HfTiTa6Si4 (Amm2)

HfTiTa6Si4 was modelled from HfTa3Si2 (Fmm2) by replacing 50% of the Hf by Ti in an ordered pattern.

Structure relaxed by r2SCAN in our DFT code. Relaxed separately: the hybrid HSE06 (our DFT code), PBEsol (our DFT code) and the machine-learned potential PET-OMat-S.

Computing times, on virtual CPUs of a shared AMD EPYC server
Method | k-points | One run
r2SCAN (our DFT code) | 7×5×5 | 1.7 min on 1 CPU
PBEsol (our DFT code) | 7×5×5 | 88 s on 1 CPU
mBEEF (VASP) | 7×5×5 | not given
r2SCAN+SOC (our DFT code) | 7×5×5 | 3.1 min on 2 CPUs
HSE06 (our DFT code) | 7×5×5 | 1.9 min on 6 CPUs
PET-OMat-S | n/a | under 1 s on 1 CPU
PBEsol+DMFT (w2dynamics) | 8×6×6 | not given
One run is the wall time to compute the 12-atom cell from scratch, at fixed geometry with those k-points, plus any analysis of its bands, orbitals and charges, which differs between methods. DMFT's k-points and times are for primitive cells, which can have fewer atoms, and one run covers its bands and all the iterations of its loop.

HSE06 tends to make a metal's bands too wide and its moments too large, so a GGA is often nearer to measurement. The density of states is a broadened average over interpolated bands, and can be 20% or more from the value at the Fermi level itself.

The crystal is orthorhombic (Amm2). Its primitive cell in extended XYZ format, in Å:
12
Lattice="5.0555 0 0 0 4.4039 -4.3604 0 4.4039 4.3604" pbc="T T T"
Si 1.247 6.632 -0.793
Si 3.809 2.175 -0.793
Si 3.809 6.632 -0.793
Si 1.247 2.175 -0.793
Ti 0 4.404 4.322
Hf 2.528 4.404 -0.007
Ta 2.528 4.404 2.851
Ta 0 4.404 -1.594
Ta 2.528 1.412 1.392
Ta 0 5.82 1.381
Ta 2.528 7.395 1.392
Ta 0 2.988 1.381

Formation energy (eV/atom): r2SCAN gives −0.647, HSE06 gives −0.698, PBEsol gives −0.650, PET-OMat-S gives −0.598
Volume per atom (Å³): r2SCAN gives 16.18, HSE06 gives 16.17, PBEsol gives 15.96, PET-OMat-S gives 16.37
Bulk modulus (GPa): HSE06 gives 212, PBEsol gives 207, PET-OMat-S gives 190
Density of states within 0.4 eV of E_F (states/eV per atom): r2SCAN gives 0.54, HSE06 gives 0.44, PBEsol gives 0.59
Shear modulus (GPa): HSE06 gives 130, PBEsol gives 126, PET-OMat-S gives 105
Debye temperature from elasticity (K): HSE06 gives 426, PBEsol gives 419, PET-OMat-S gives 386

It has no band gap in r2SCAN, and the states at the Fermi level are mainly Ta d. It has none in HSE06 either. Dynamical mean-field theory (PBEsol+DMFT in w2dynamics; U = 3.7 eV and J = 0.57 eV on Ti d) describes the paramagnet at 600 K. Such results depend on U and J. The paramagnet is a Fermi liquid. It has a mass enhancement of 1.0 and no large unscreened d moment.

At 0 K, r2SCAN finds no imaginary vibration at the zone centre.